Relaxed structures: InAl2P3

Films of InAl2P3 with (100) faces were cut to different thicknesses. Each has the bulk's composition, and bare surfaces. Indices refer to the conventional cell of the ordered crystal (I-4m2). On the cubic axes of the simpler crystal in which Al and In aren't told apart, (100) is of the type {110}. The in-plane lattice was held at the bulk's, and all atoms relaxed.

The (100) surface of InAl2P3 (I-4m2), 4.0 Å film, relaxed in PBEsol (GPAW):
12
Lattice="3.9639 0 0 0 16.7917 0 0 0 14.9815" pbc="T T F"
P 0 13.008 5.957
P 0 6.814 6.217
P 0 1.856 6.829
In 1.982 8.054 7.03
Al 1.982 13.724 7.007
Al 0 11.118 7.247
Al 1.982 2.722 7.734
Al 0 5.328 7.974
In 0 16.449 7.952
P 1.982 10.251 8.152
P 1.982 15.21 8.764
P 1.982 4.612 9.025

The (100) surface of InAl2P3 (I-4m2), 5.9 Å film, relaxed in PBEsol (GPAW):
18
Lattice="3.9639 0 0 0 16.7917 0 0 0 16.9629" pbc="T T F"
P 0 1.557 6.226
P 0 6.788 6.311
P 0 12.607 6.356
In 1.982 8.177 6.83
Al 1.982 2.654 6.853
Al 1.982 13.731 6.905
In 0 0.293 8.481
P 1.982 4.371 8.481
Al 0 5.75 8.481
P 1.982 10.119 8.481
Al 0 11.484 8.481
P 1.982 15.486 8.481
Al 1.982 2.654 10.11
In 1.982 8.177 10.133
Al 1.982 13.731 10.058
P 0 12.607 10.607
P 0 1.557 10.737
P 0 6.788 10.652

The (100) surface of InAl2P3 (I-4m2), 7.9 Å film, relaxed in PBEsol (GPAW):
24
Lattice="3.9639 0 0 0 16.7917 0 0 0 18.9444" pbc="T T F"
P 0 1.614 6.241
P 0 6.695 6.306
P 0 12.657 6.304
In 1.982 8.035 6.947
Al 1.982 2.64 6.993
Al 1.982 13.698 7.001
Al 0 11.376 8.286
In 0 0.205 8.356
Al 0 5.645 8.42
P 1.982 10.048 8.425
P 1.982 4.304 8.638
P 1.982 15.437 8.557
P 0 12.7 10.307
P 0 7.041 10.388
P 0 1.652 10.519
Al 1.982 14.041 10.525
In 1.982 8.601 10.588
Al 1.982 2.981 10.658
Al 0 5.303 11.943
Al 0 11.036 11.952
In 0 16.431 11.997
P 1.982 4.261 12.64
P 1.982 15.09 12.638
P 1.982 10.01 12.703
